Pt3Rh3Mg4In2 (Pmma)

Pt3Rh3Mg4In2 was derived from Rh3Zn2In (P4/mmm) by replacing Zn by Mg, then making a 2 + 2 superlattice of Rh and Pt (110) planes.

How was it computed?
r2SCAN: meta-GGA DFT (our DFT code), gave the structure
HSE06: hybrid DFT (our DFT code), relaxed for itself
PBEsol: plane-wave DFT (our DFT code), relaxed for itself

Computing times, on virtual CPUs of a shared Intel Xeon server
Method | k-points | One run
r2SCAN (our DFT code) | 7×4×4 | 3.1 min on 6 CPUs
r2SCAN (VASP) | 7×4×4 | not given
PBEsol (our DFT code) | 7×4×4 | 5.1 min on 2 CPUs
HSE06 (our DFT code) | 7×4×4 | 5.3 min on 16 CPUs
One run is the wall time to compute the 24-atom cell from scratch, at fixed geometry with those k-points, plus any analysis of its bands, orbitals and charges, which differs between methods.

HSE06 tends to make a metal's bands too wide and its moments too large, so a GGA is often nearer to measurement. The density of states is a broadened average over interpolated bands, and can be 20% or more from the value at the Fermi level itself.

Where are the atoms?
The crystal is orthorhombic (Pmma). Its primitive cell in extended XYZ format, in Å:
24
Lattice="0 4.4109 0 0 0 8.825 9.6847 0 0" pbc="T T T"
Mg 8.155 2.205 8.79
Mg 8.131 2.205 4.459
Mg 8.155 0 2.241
Mg 8.131 0 6.572
Mg 1.53 2.205 8.79
Mg 1.554 2.205 4.459
Mg 1.53 0 2.241
Mg 1.554 0 6.572
Pt 0 0 8.814
Pt 0 2.205 2.217
Pt 6.573 0 0.016
Pt 6.573 2.205 2.191
Pt 3.112 0 0.016
Pt 3.112 2.205 2.191
Rh 0 0 4.407
Rh 0 2.205 6.624
Rh 6.482 0 4.379
Rh 6.482 2.205 6.653
Rh 3.203 0 4.379
Rh 3.203 2.205 6.653
In 4.842 2.205 8.812
In 4.842 2.205 4.44
In 4.842 0 2.219
In 4.842 0 6.591

What is known of its stability?
At 0 K, PBEsol finds no imaginary vibration at the zone centre.

What does the calculation predict?
Formation energy (eV/atom): r2SCAN gives −0.669, HSE06 gives −0.788, PBEsol gives −0.581
Volume per atom (Å³): r2SCAN gives 15.71, HSE06 gives 15.66, PBEsol gives 15.55
Bulk modulus (GPa): PBEsol gives 143
Density of states within 0.4 eV of E_F (states/eV per atom): r2SCAN gives 0.26, HSE06 gives 0.20, PBEsol gives 0.29
Shear modulus (GPa): PBEsol gives 63

It has no band gap in r2SCAN. It has none in HSE06 either.